Computed properties of Rb2CN2 (C2/m)

This crystal was modelled from Na2CN2 (C2/m) by replacing Na by Rb.

Method
We optimised the atoms and lattice with plane-wave HSE06 in VASP, keeping the symmetry. For comparison we relaxed it with r2SCAN (VASP) and the machine-learned potential PET-MAD-S 1.6.

Computing times, on virtual CPUs of a shared Intel Xeon server
Method | k-points | One run
HSE06 (VASP) | 4×4×3 | not given
r2SCAN (VASP) | 7×7×4 | not given
SCAN (GPAW) | 7×7×4 | 5.7 min on 2 CPUs
MS0 (VASP) | 7×7×4 | not given
RS-DDH (VASP) | 4×4×3 | not given
HSE06+BSE (VASP) | 6×6×4 | not given
PET-MAD-S 1.6 | n/a | under 1 s on 1 CPU
One run is the wall time to compute the 5-atom cell from scratch, at fixed geometry with those k-points, plus any analysis of its bands, orbitals and charges, which differs between methods. One run of RS-DDH (VASP) leaves out the run for its permittivity. Semilocal runs correct the energies, forces and stresses of HSE06 (VASP) for a coarse k-mesh, and a single run's time leaves them out. The time of a method with +BSE in its name includes its semilocal bands and screening, but not the run whose gap it borrows.

The formation energy's elemental references include diamond-cubic C. The HSE06 k-mesh is coarse, which can put its gap about 0.05 eV off.

Structure
The crystal is monoclinic (C2/m). Its primitive cell in JSON:
{"lattice_angstrom": [[3.052, -3.0214, 0.0707], [3.052, 3.0214, 0.0707], [-2.1319, 0.0, 5.6651]], "species": ["C", "N", "N", "Rb", "Rb"], "fractional": [[0.0, 0.0, 0.0], [0.1509, 0.1509, 0.1952], [0.8491, 0.8491, 0.8048], [0.3225, 0.3225, 0.711], [0.6775, 0.6775, 0.289]]}

Stability
At 0 K, PBEsol in the program Quantum ESPRESSO finds no imaginary vibration at the zone centre, though PET-MAD-S 1.6 finds almost no stiffness against one strain.

Properties
Property | HSE06 | r2SCAN | PET-MAD-S 1.6
Band gap (eV) | 4.08 | 3.48 | n/a
Formation energy (eV/atom) | −0.460 | −0.613 | −0.601
Volume per atom (Å³) | 21.08 | 20.68 | 20.56
Harmonic-mean electron mass (m_e) | n/a | 0.600 | n/a
Highest TO phonon at Γ (cm⁻¹) | n/a | n/a | 1955

In HSE06 the gap is direct; the valence edge is mainly N p; the conduction edge is mainly N s and Rb s. The hybrid RS-DDH in the program VASP disagrees on the band gap, giving 5.54 eV. Excitons were added by the Bethe-Salpeter equation (HSE06+BSE, in VASP), on PBEsol bands moved rigidly to the gap of HSE06. In tests, such excitons' binding energies lay up to 35% above those of published calculations. The ions are held still. In a polar crystal their screening weakens the real binding, at times severalfold if it is well under 1 eV. The equation's k-mesh and limited bands can put its refractive index 5% off, or 10% near the absorption edge. HSE06's gap is often 1 to 3 eV too narrow in a wide-gap crystal, and about 1 eV in a thin film, which puts the excitons too low by as much, and an index up to 15% too high. In HSE06+BSE, the lowest direct exciton's binding energy is 0.93 eV and the mean refractive index at 589 nm is 1.84. The binding energy counts from the smallest direct gap, and that exciton is dark or weak.